Relaxed structures: Ba2Rh

In Ba2Rh, every Rh atom was replaced by Ru or Ir. Each began in the structure of Ba2Rh, and the atoms and the lattice relaxed within its symmetry.

Ba2Rh (P63mc), relaxed in PBEsol (our DFT code):
{"group": "P6_3mc", "cell": {"a": 4.411, "c": 14.103}, "sites": [["Ba", "2a", 0, 0, 0.0013], ["Ba", "2b", "1/3", "2/3", 0.2266], ["Rh", "2b", "1/3", "2/3", 0.6132]]}

Ba2Rh (P63mc), relaxed in BEEF-vdW (VASP):
{"group": "P6_3mc", "cell": {"a": 4.583, "c": 14.69}, "sites": [["Ba", "2a", 0, 0, 0.003], ["Ba", "2b", "1/3", "2/3", 0.2248], ["Rh", "2b", "1/3", "2/3", 0.6134]]}

Ba2Rh (P63mc), relaxed in optB88-vdW (VASP):
{"group": "P6_3mc", "cell": {"a": 4.499, "c": 13.939}, "sites": [["Ba", "2a", 0, 0, 0.499], ["Ba", "2b", "1/3", "2/3", 0.229], ["Rh", "2b", "1/3", "2/3", 0.6132]]}

Ba2Rh (P63mc), relaxed in r2SCAN+SOC (our DFT code):
{"group": "P6_3mc", "cell": {"a": 4.527, "c": 14.629}, "sites": [["Ba", "2a", 0, 0, 0.0053], ["Ba", "2b", "1/3", "2/3", 0.2226], ["Rh", "2b", "1/3", "2/3", 0.6133]]}

Ba2Rh (P63mc), relaxed in HSE06 (our DFT code):
{"group": "P6_3mc", "cell": {"a": 4.524, "c": 14.856}, "sites": [["Ba", "2a", 0, 0, 0.0067], ["Ba", "2b", "1/3", "2/3", 0.2212], ["Rh", "2b", "1/3", "2/3", 0.6133]]}

Ba2Rh (P63mc), relaxed in HSE12 (our DFT code):
{"group": "P6_3mc", "cell": {"a": 4.53, "c": 14.897}, "sites": [["Ba", "2a", 0, 0, 0.0071], ["Ba", "2b", "1/3", "2/3", 0.2207], ["Rh", "2b", "1/3", "2/3", 0.6133]]}

Ba2Ru (P63mc), relaxed in r2SCAN (our DFT code) (doubtful: two programs disagree under PBEsol):
{"group": "P6_3mc", "cell": {"a": 4.753, "c": 11.286}, "sites": [["Ba", "2a", 0, 0, 0.0085], ["Ba", "2b", "1/3", "2/3", 0.2438], ["Ru", "2b", "1/3", "2/3", 0.5889]]}

Ba2Ru (P63mc), relaxed in PBEsol (our DFT code) (doubtful: two programs disagree under PBEsol):
{"group": "P6_3mc", "cell": {"a": 4.631, "c": 11.209}, "sites": [["Ba", "2a", 0, 0, 0.007], ["Ba", "2b", "1/3", "2/3", 0.2451], ["Ru", "2b", "1/3", "2/3", 0.5891]]}

Ba2Ir (P63mc), relaxed in PBEsol (our DFT code) (doubtful: two programs disagree under PBEsol):
{"group": "P6_3mc", "cell": {"a": 4.466, "c": 13.974}, "sites": [["Ba", "2a", 0, 0, 0.0036], ["Ba", "2b", "1/3", "2/3", 0.2243], ["Ir", "2b", "1/3", "2/3", 0.6133]]}

Ba2Ir (P63mc), relaxed in BEEF-vdW (VASP):
{"group": "P6_3mc", "cell": {"a": 4.604, "c": 14.781}, "sites": [["Ba", "2a", 0, 0, 0.0062], ["Ba", "2b", "1/3", "2/3", 0.2216], ["Ir", "2b", "1/3", "2/3", 0.6134]]}

Ba2Ir (P63mc), relaxed in optB88-vdW (VASP) (doubtful: it relaxed to a cell whose proportions differ from the given one's by over 8%):
{"group": "P6_3mc", "cell": {"a": 4.561, "c": 13.545}, "sites": [["Ba", "2a", 0, 0, 0.4996], ["Ba", "2b", "1/3", "2/3", 0.2286], ["Ir", "2b", "1/3", "2/3", 0.6131]]}

Ba2Ir (P63mc), relaxed in r2SCAN+SOC (our DFT code):
{"group": "P6_3mc", "cell": {"a": 4.559, "c": 14.557}, "sites": [["Ba", "2a", 0, 0, 0.0074], ["Ba", "2b", "1/3", "2/3", 0.2205], ["Ir", "2b", "1/3", "2/3", 0.6133]]}

Ba2Ir (P63mc), relaxed in HSE06 (our DFT code):
{"group": "P6_3mc", "cell": {"a": 4.545, "c": 15.006}, "sites": [["Ba", "2a", 0, 0, 0.01], ["Ba", "2b", "1/3", "2/3", 0.2177], ["Ir", "2b", "1/3", "2/3", 0.6135]]}

Ba2Ir (P63mc), relaxed in HSE12 (our DFT code):
{"group": "P6_3mc", "cell": {"a": 4.548, "c": 15.068}, "sites": [["Ba", "2a", 0, 0, 0.0105], ["Ba", "2b", "1/3", "2/3", 0.2172], ["Ir", "2b", "1/3", "2/3", 0.6135]]}
